Crystal record: Hf4H7O (P-43m)

Hf4H7O was built from ZrH2 (Fm-3m) by replacing 12.5% of the H by O in an ordered pattern, then replacing Zr by Hf.

The geometry is from PBE (VASP, 520 eV cutoff) under symmetry constraints. Values from the machine-learned potential SevenNet-l3i5 follow a separate relaxation.

Computing times, on virtual CPUs of a shared server
Method | k-points | One run
PBE (VASP) | 7×7×7 | not given
SCAN (GPAW) | 7×7×7 | 2.8 min on 4 CPUs
SevenNet-l3i5 | n/a | 1.1 s on 1 CPU
One run is the wall time to compute the 12-atom cell from scratch, at fixed geometry with those k-points, plus any analysis of its bands, orbitals and charges, which differs between methods.

The density of states is a broadened average over interpolated bands, and can be 20% or more from the value at the Fermi level itself.

The crystal is cubic, P-43m (No. 215), with a = 4.791 Å. Its sites are O 1a (0, 0, 0); H 3c (0, 1/2, 1/2), 1b (1/2, 1/2, 1/2), 3d (0, 0, 1/2); Hf 4e (0.252, 0.252, 0.748).

Property | Method and value
Formation energy (eV/atom) | PBE gives −0.803, SevenNet-l3i5 gives −0.726
Volume per atom (Å³) | PBE gives 9.16, SevenNet-l3i5 gives 9.53
Bulk modulus (GPa) | SevenNet-l3i5 gives 175
Density of states within 0.4 eV of E_F (states/eV per atom) | PBE gives 0.29

It has no band gap in PBE, and the states at the Fermi level are mainly Hf d.

At 0 K, SevenNet-l3i5 finds no imaginary vibration at the zone centre.